Magnetic moments of PtB2CrO6 (R-3)

The starting structure is that of MnB2SnO6 (R-3), with Mn replaced by Cr, and Sn replaced by Pt.

VASP relaxed the atoms and the lattice in PBE+U, with PBE PAW potentials (B, O, Cr_pv, Pt), a 520 eV cutoff, Gaussian smearing of 0.05 eV, U = 3.7 eV on Cr d and 6×6×6 k-points along the computed cell's own vectors. r2SCAN was run once at that geometry, with no U, from the same starting spins. Its potential for Cr has the 3p shell in the core. The spins are collinear and spin–orbit coupling is left out, so no moment has an orbital part. An atom's moment is the part within a sphere round it, so the atoms' moments needn't add up to the cell's. In a test, such moments on V to Ni lay typically 0.2 to 0.4 μB from measured ordered moments. In a test, a search of spin orders like the one below ended with antiparallel spins for three in four known antiferromagnets, and with parallel ones for seven in eight ferromagnets.

Computing times, on virtual CPUs of a shared Intel Xeon server
Method | k-points | Work | Runs | Total CPU time
PBE+U (VASP) | 6×6×6 | 1 cell of 20 atoms, relaxed | 13 | 6.4 h
r2SCAN (VASP) | 6×6×6 | 1 cell of 20 atoms, fixed geometry | 1 | 73 min
A total includes any relaxation, mostly from another method's geometry, and further runs for band edges, spin states, other properties or references, whose cells and meshes can differ.

A machine-learned potential finds that the relaxed structure, once disturbed, distorts and gains about 17 meV per atom or more. In a metal, r2SCAN tends to overstate moments. The PBE+U formation energy is against the pure elements, each relaxed by the same method but with no U on Cr. It includes the fitted corrections of Wang et al. (2021) that the Materials Project uses: −0.687 eV for each O and −1.999 eV for each Cr. In a test on known compounds, such values lay typically 0.05 eV per atom from measured enthalpies, and over 0.18 in one case of ten. It doesn't show whether the crystal is stable against other compounds.

Net spin moment of the 20-atom cell: PBE+U gives 0.00 μB, r2SCAN gives 0.00 μB
Formation energy: PBE+U gives −2.090 eV/atom
Volume: PBE+U gives 9.62 Å³ per atom

In PBE+U the state given has antiparallel spins that cancel, and no gap or one of under 0.1 eV. Its spins started with sizes of 4 μB on Cr. The cell was doubled to hold this order. The crystal was first relaxed from a start with parallel spins, and two other patterns of signs were then tried at that geometry. The lower lay 6 meV per atom of Cr below the first state, so it was relaxed in its turn and is the one given. The first had parallel spins, with a net moment of 5.47 μB for this cell. So small a difference leaves the true order open. The relaxation kept the symmetry of the atoms and their starting spins. Any distortions of under 0.02 Å were then averaged out.

The crystal is trigonal (R-3). Its 20-atom cell in POSCAR format:
PtB2CrO6
1.0
-4.7189 0 0
2.3595 4.0867 0
0 -2.7245 -9.9753
B O Cr Pt
4 12 2 2
Direct
0.8745 0.749 0.6234
0.6255 0.251 0.8766
0.3745 0.749 0.1234
0.1255 0.251 0.3766
0.3659 0.0377 0.122
0.6718 0.7561 0.122
0.4157 0.5497 0.378
0.0843 0.4503 0.122
0.1341 0.9623 0.378
0.8282 0.2439 0.378
0.8659 0.0377 0.622
0.1718 0.7561 0.622
0.9157 0.5497 0.878
0.5843 0.4503 0.622
0.6341 0.9623 0.878
0.3282 0.2439 0.878
0 0 0
0.5 0 0.5
0.75 0.5 0.25
0.25 0.5 0.75

Spin moments in μB, in the same order of atoms:
PBE+U: −0.01 0.01 0.01 −0.01 −0.02 −0.02 0.02 −0.02 0.02 0.02 0.02 0.02 −0.02 0.02 −0.02 −0.02 3.05 −3.05 0.00 0.00
r2SCAN: −0.01 0.01 0.01 −0.01 −0.01 −0.01 0.01 −0.01 0.01 0.01 0.01 0.01 −0.01 0.01 −0.01 −0.01 2.96 −2.96 0.00 0.00